Relaxed structures: SrTiO3

A uniaxial stress strained SrTiO3 along [110]. Positive strain is tensile. The atoms and the rest of the lattice relaxed, so that the only stress is the imposed one.

SrTiO3 (Pm-3m), -1% uniaxial strain along [110], relaxed in PBEsol (VASP):
{"group": "Cmmm", "cell": {"a": 5.454, "b": 5.525, "c": 3.905}, "sites": [["O", "2b", 0, 0.5, 0], ["O", "4f", 0.25, 0.25, 0.5], ["Sr", "2a", 0, 0, 0], ["Ti", "2c", 0, 0.5, 0.5]]}

SrTiO3 (Pm-3m), +1% uniaxial strain along [110], relaxed in PBEsol (VASP):
{"group": "Cmmm", "cell": {"a": 5.496, "b": 5.565, "c": 3.888}, "sites": [["O", "2b", 0, 0.5, 0], ["O", "4f", 0.25, 0.25, 0.5], ["Sr", "2a", 0, 0, 0], ["Ti", "2c", 0, 0.5, 0.5]]}

SrTiO3 (Pm-3m), +2% uniaxial strain along [110], relaxed in PBEsol (VASP):
{"group": "Cmmm", "cell": {"a": 5.482, "b": 5.62, "c": 3.879}, "sites": [["O", "2b", 0, 0.5, 0], ["O", "4f", 0.25, 0.25, 0.5], ["Sr", "2a", 0, 0, 0], ["Ti", "2c", 0, 0.5, 0.5]]}

SrTiO3 (Pm-3m), +2% uniaxial strain along [110], other dimensions held, relaxed in PBEsol (VASP):
{"group": "Cmmm", "cell": {"a": 5.51, "b": 5.62, "c": 3.896}, "sites": [["O", "2b", 0, 0.5, 0], ["O", "4f", 0.25, 0.25, 0.5], ["Sr", "2a", 0, 0, 0], ["Ti", "2c", 0, 0.5, 0.5]]}
